Computed properties of MnRhPtGa (F-43m)

MnRhPtGa was modelled from MnCoPtAl (F-43m) by replacing Co by Rh, then replacing Al by Ga.

How was it computed?
We optimised the atoms and lattice with plane-wave r2SCAN in our DFT code, keeping the symmetry. For comparison we relaxed it with the hybrid HSE06 (our DFT code) and PBEsol (our DFT code).

Computing times, on virtual CPUs of a shared Intel Xeon server
Method | k-points | One run
r2SCAN (our DFT code) | 10×10×10 | 62 s on 1 CPU
PBEsol (our DFT code) | 10×10×10 | 52 s on 1 CPU
rSCAN (VASP) | 10×10×10 | not given
r2SCAN-L (VASP) | 10×10×10 | not given
HSE06 (our DFT code) | 8×8×8 | 63 s on 6 CPUs
PBEsol+DMFT (w2dynamics) | 18×18×18 | not given
One run is the wall time to compute the 4-atom cell from scratch, at fixed geometry with those k-points, plus any analysis of its bands, orbitals and charges, which differs between methods. DMFT's k-points and times are for primitive cells, which can have fewer atoms, and one run covers its bands and all the iterations of its loop.

A machine-learned potential finds that this structure, once disturbed, distorts and gains at least 22 meV per atom. The formation energy's elemental references include antiferromagnetic fcc Mn. The Fermi velocity is from interpolated bands, which at times puts it 10 to 20% too low. HSE06 tends to make a metal's bands too wide and its moments too large, so a GGA is often nearer to measurement. The density of states is a broadened average over interpolated bands, and can be 20% or more from the value at the Fermi level itself. Bulk MnRhPtGa was computed with parallel spins. At its relaxed geometry under PBEsol, one antiparallel start ends about 30 meV per magnetic atom higher, and no other order was tried.

Where are the atoms?
The crystal is cubic (F-43m). Its primitive cell in fractional coordinates:
a, b, c = 4.314, 4.314, 4.314 Å; α, β, γ = 60°, 60°, 60°
Ga 0.5 0.5 0.5
Mn 0 0 0
Rh 0.75 0.75 0.75
Pt 0.25 0.25 0.25

What is known of its stability?
At 0 K, r2SCAN finds no imaginary vibration at the zone centre, though PBEsol finds it unstable against strain.

What does the calculation predict?
Property | r2SCAN | HSE06 | PBEsol
Formation energy (eV/atom) | −0.701 | −0.855 | −0.475
Spin moment per atom (μB) | 1.24 | 1.28 | 1.13
Volume per atom (Å³) | 14.20 | 14.35 | 13.87
Density of states at E_F (states/eV per atom) | 0.29 | 0.21 | 0.55
Highest phonon at Γ (cm⁻¹) | 238 | 242 | 238
Mean Fermi velocity (10⁵ m/s) | 6.9 | n/a | 4.2

It has no band gap in r2SCAN. It has none in HSE06 either. Dynamical mean-field theory (PBEsol+DMFT in w2dynamics; U = 6 eV and J = 0.76 eV on Mn d; U = 4.5 eV and J = 0.67 eV on Rh d) describes the paramagnet at 600 K. Such results depend on U and J. The paramagnet is a bad metal, in which d electrons of Mn scatter too strongly to form quasiparticles, so it has no mass enhancement. It has unscreened d moments of up to 3.9 μB.